Relaxed structures: MnRuRhGa

Hydrostatic pressure was applied to MnRuRhGa. The atoms and the lattice relaxed at each pressure.

MnRuRhGa (R3m), spin-polarized, relaxed in HSE06:
{"group": "R3m", "cell": {"a": 4.249, "c": 10.45}, "sites": [["Ga", "3a", 0, 0, 0.5004], ["Mn", "3a", 0, 0, 0.9989], ["Rh", "3a", 0, 0, 0.2503], ["Ru", "3a", 0, 0, 0.7505]]}

MnRuRhGa (R3m), at 3 GPa, spin-polarized, relaxed in PBEsol:
{"group": "R3m", "cell": {"a": 4.185, "c": 10.251}, "sites": [["Ga", "3a", 0, 0, 0.4998], ["Mn", "3a", 0, 0, 0.0008], ["Rh", "3a", 0, 0, 0.7502], ["Ru", "3a", 0, 0, 0.2492]]}

MnRuRhGa (R3m), at 3 GPa, spin-polarized, relaxed in r2SCAN:
{"group": "R3m", "cell": {"a": 4.217, "c": 10.346}, "sites": [["Ga", "3a", 0, 0, 0.5003], ["Mn", "3a", 0, 0, 0.9991], ["Rh", "3a", 0, 0, 0.2499], ["Ru", "3a", 0, 0, 0.7508]]}

MnRuRhGa (R3m), at 3 GPa, spin-polarized, relaxed in HSE06:
{"group": "R3m", "cell": {"a": 4.229, "c": 10.398}, "sites": [["Ga", "3a", 0, 0, 0.5004], ["Mn", "3a", 0, 0, 0.9989], ["Rh", "3a", 0, 0, 0.2502], ["Ru", "3a", 0, 0, 0.7505]]}

MnRuRhGa (R3m), at 6 GPa, spin-polarized, relaxed in PBEsol:
{"group": "R3m", "cell": {"a": 4.168, "c": 10.21}, "sites": [["Ga", "3a", 0, 0, 0.5002], ["Mn", "3a", 0, 0, 0.9992], ["Rh", "3a", 0, 0, 0.2498], ["Ru", "3a", 0, 0, 0.7508]]}

MnRuRhGa (R3m), at 6 GPa, spin-polarized, relaxed in r2SCAN:
{"group": "R3m", "cell": {"a": 4.199, "c": 10.301}, "sites": [["Ga", "3a", 0, 0, 0.5003], ["Mn", "3a", 0, 0, 0.9991], ["Rh", "3a", 0, 0, 0.2499], ["Ru", "3a", 0, 0, 0.7507]]}

MnRuRhGa (R3m), at 6 GPa, spin-polarized, relaxed in HSE06:
{"group": "R3m", "cell": {"a": 4.21, "c": 10.35}, "sites": [["Ga", "3a", 0, 0, 0.5004], ["Mn", "3a", 0, 0, 0.9989], ["Rh", "3a", 0, 0, 0.2502], ["Ru", "3a", 0, 0, 0.7505]]}

MnRuRhGa (R3m), at 12 GPa, spin-polarized, relaxed in PBEsol:
{"group": "R3m", "cell": {"a": 4.138, "c": 10.134}, "sites": [["Ga", "3a", 0, 0, 0.5002], ["Mn", "3a", 0, 0, 0.9993], ["Rh", "3a", 0, 0, 0.2498], ["Ru", "3a", 0, 0, 0.7508]]}

MnRuRhGa (R3m), at 12 GPa, spin-polarized, relaxed in r2SCAN:
{"group": "R3m", "cell": {"a": 4.166, "c": 10.219}, "sites": [["Ga", "3a", 0, 0, 0.5002], ["Mn", "3a", 0, 0, 0.9991], ["Rh", "3a", 0, 0, 0.2499], ["Ru", "3a", 0, 0, 0.7507]]}

MnRuRhGa (R3m), at 12 GPa, spin-polarized, relaxed in HSE06:
{"group": "R3m", "cell": {"a": 4.176, "c": 10.263}, "sites": [["Ga", "3a", 0, 0, 0.5004], ["Mn", "3a", 0, 0, 0.999], ["Rh", "3a", 0, 0, 0.2502], ["Ru", "3a", 0, 0, 0.7505]]}
